Relaxed structures: CrBO4

One point defect at a time was put into CrBO4: Cr vacancy; B interstitial. The perfect cell has 30 atoms. Its lattice was held, and the atoms relaxed.

CrBO4 (I-4), spin-polarized, relaxed in PBEsol (GPAW):
{"group": "I-4", "cell": {"a": 4.558, "c": 7.276}, "sites": [["B", "2c", 0, 0.5, 0.25], ["Cr", "2a", 0, 0, 0], ["O", "8g", 0.1346, 0.7292, 0.1364]]}

A neutral Cr vacancy in CrBO4 (I-4), 30-atom cell, spin-polarized, relaxed in PBEsol (GPAW):
{"group": "I-4", "cell": {"a": 10.192, "c": 7.276}, "sites": [["B", "2d", 0, 0.5, 0.75], ["B", "8g", 0.0664, 0.1718, 0.266], ["Cr", "8g", 0.1441, 0.6983, 0.4937], ["O", "8g", 0.0284, 0.936, 0.7423], ["O", "8g", 0.0483, 0.6067, 0.6337], ["O", "8g", 0.055, 0.7633, 0.3193], ["O", "8g", 0.1063, 0.2297, 0.0845], ["O", "8g", 0.1722, 0.2086, 0.3939]]}

A neutral B interstitial in CrBO4 (I-4), 30-atom cell, spin-polarized, relaxed in PBEsol (GPAW):
31
Lattice="0 0 7.2763 -6.8369 2.279 3.6382 -2.279 -6.8369 -3.6382" pbc="T T T"
O -3.591 -6.349 -2.819
O -5.38 -5.668 -1.368
O -4.005 -3.33 -0.824
Cr -4.646 -4.664 -0.008
O -3.45 -0.716 0.729
O -3.335 -5.277 0.919
O -1.321 -3.928 0.917
O -5.864 -4.169 1.092
B -2.522 -0.093 1.553
B -2.287 -4.644 1.751
B -6.856 -4.749 1.989
O -6.146 -1.14 2.437
O -1.958 -1.014 2.555
O -2.877 -3.662 2.672
O -7.363 -3.749 3.028
Cr -2.305 -2.324 3.575
Cr -6.806 -2.138 3.645
Cr -6.805 2.196 3.615
Cr -6.623 -4.75 4.581
O -3.497 -1.853 4.674
O -5.668 -2.981 4.759
O -5.681 1.627 4.795
B -4.575 -2.254 5.627
O -8.407 -3.455 6.147
O -5.097 -1.135 6.292
O -3.956 1.112 6.563
B -4.504 -0.222 7.192
O -7.75 -0.52 8.06
O -5.548 0.533 8.103
B -6.633 -0.021 8.897
O -7.235 0.97 9.816
